Relaxed structures: MgCuAl2

Films of MgCuAl2 with (001) faces were cut to different thicknesses. Each has the bulk's composition, and bare surfaces. The in-plane lattice was held at the bulk's, and all atoms relaxed.

The (001) surface of MgCuAl2 (Cmcm), 3.5 Å film, relaxed in PBEsol (GPAW):
4
Lattice="5.0189 -0.0025 0 -1.5596 3.6388 0 0 0 15.7626" pbc="T T F"
Al 3.015 1.292 6.547
Mg 0.545 0.234 7.881
Cu 1.58 2.831 7.881
Al 3.015 1.292 9.215

The (001) surface of MgCuAl2 (Cmcm), 7.1 Å film, relaxed in PBEsol (GPAW):
8
Lattice="5.0189 -0.0025 0 -1.5596 3.6388 0 0 0 19.3008" pbc="T T F"
Al 3.052 1.308 6.603
Mg 0.563 0.241 7.761
Cu 1.577 2.83 7.815
Al 3.007 1.289 9.336
Al 0.453 2.348 9.964
Cu 1.882 0.807 11.486
Mg 2.896 3.395 11.54
Al 0.407 2.328 12.697

The (001) surface of MgCuAl2 (Cmcm), 10.6 Å film, relaxed in PBEsol (GPAW):
12
Lattice="5.0189 -0.0025 0 -1.5596 3.6388 0 0 0 22.8389" pbc="T T F"
Al 3.045 1.305 6.527
Mg 0.553 0.237 7.713
Cu 1.564 2.824 7.765
Al 2.991 1.282 9.257
Al 0.445 2.344 9.979
Cu 1.881 0.806 11.419
Mg 2.914 3.402 11.419
Al 0.445 2.344 12.86
Al 2.991 1.282 13.582
Mg 0.553 0.237 15.126
Cu 1.564 2.824 15.074
Al 3.045 1.305 16.312

The (001) surface of MgCuAl2 (Cmcm), 14.2 Å film, relaxed in PBEsol (GPAW):
16
Lattice="5.0189 -0.0025 0 -1.5596 3.6388 0 0 0 26.3771" pbc="T T F"
Al 3.119 1.337 6.489
Mg 0.616 0.264 7.678
Cu 1.626 2.851 7.733
Al 3.041 1.303 9.224
Al 0.496 2.366 9.952
Cu 1.914 0.82 11.376
Mg 2.944 3.415 11.393
Al 0.455 2.349 12.79
Al 3.004 1.288 13.587
Mg 0.515 0.221 14.984
Cu 1.546 2.816 15.001
Al 2.963 1.27 16.425
Al 0.419 2.333 17.153
Cu 1.833 0.786 18.644
Mg 2.844 3.372 18.699
Al 0.341 2.3 19.888
